Tetragonal Co6AlGa from first principles

This crystal was built from Rh3Ga (I4/mmm) by replacing Rh by Co, then making a 1 + 1 superlattice of Ga and Al (001) planes.

How was it computed?
The geometry is from PBEsol (GPAW, 650 eV cutoff) under symmetry constraints. Single-point runs followed with MS-PBEl (VASP). Values from the machine-learned potential MACE-MPA-0 and r2SCAN (VASP) follow a separate relaxation.

Computing times, on virtual CPUs of a shared Intel Xeon server
Method | k-points | One run
PBEsol (GPAW) | 11×11×6 | 3.1 min on 8 CPUs
MS-PBEl (VASP) | 11×11×6 | not given
r2SCAN (VASP) | 11×11×6 | not given
MACE-MPA-0 | n/a | under 1 s on 1 CPU
PBEsol+DMFT (w2dynamics) | 10×10×6 | not given
One run is the wall time to compute the 8-atom cell from scratch, at fixed geometry with those k-points, plus any analysis of its bands, orbitals and charges, which differs between methods. DMFT's k-points and times are for primitive cells, which can have fewer atoms, and one run covers its bands and all the iterations of its loop.

MS-PBEl is a meta-GGA “made simple”, meant for molecules on metals. The density of states is a broadened average over interpolated bands, and can be 20% or more from the value at the Fermi level itself. The spins were started parallel, and another order may lie lower.

What does the calculation predict?
Property | Method and value
Formation energy (eV/atom) | PBEsol gives −0.147, MACE-MPA-0 gives −0.153
Spin moment per atom (μB) | PBEsol gives 0.92, MS-PBEl gives 1.06, r2SCAN gives 1.20
Volume per atom (Å³) | PBEsol gives 11.08, MACE-MPA-0 gives 11.52
Bulk modulus (GPa) | MACE-MPA-0 gives 173
Density of states within 0.4 eV of E_F (states/eV per atom) | PBEsol gives 1.30, MS-PBEl gives 0.56, r2SCAN gives 0.65

It has no band gap in PBEsol, and the states at the Fermi level are mainly Co d. Dynamical mean-field theory (PBEsol+DMFT in w2dynamics; U = 7.3 eV and J = 0.88 eV on Co d) describes the paramagnet at 600 K. Such results depend on U and J. The paramagnet is a Fermi liquid. It has a mass enhancement of 2.1 and unscreened d moments of up to 0.9 μB.

What is known of its stability?
At 0 K, MACE-MPA-0 finds no imaginary vibration in a supercell of 64 atoms.

Where are the atoms?
{"space_group": "P4/mmm (No. 123)", "abc_angstrom": [3.632, 3.632, 6.717], "angles": [90, 90, 90], "sites": [["Al", "1c", 0.5, 0.5, 0], ["Ga", "1b", 0, 0, 0.5], ["Co", "1a", 0, 0, 0], ["Co", "1d", 0.5, 0.5, 0.5], ["Co", "4i", 0, 0.5, 0.2495]]}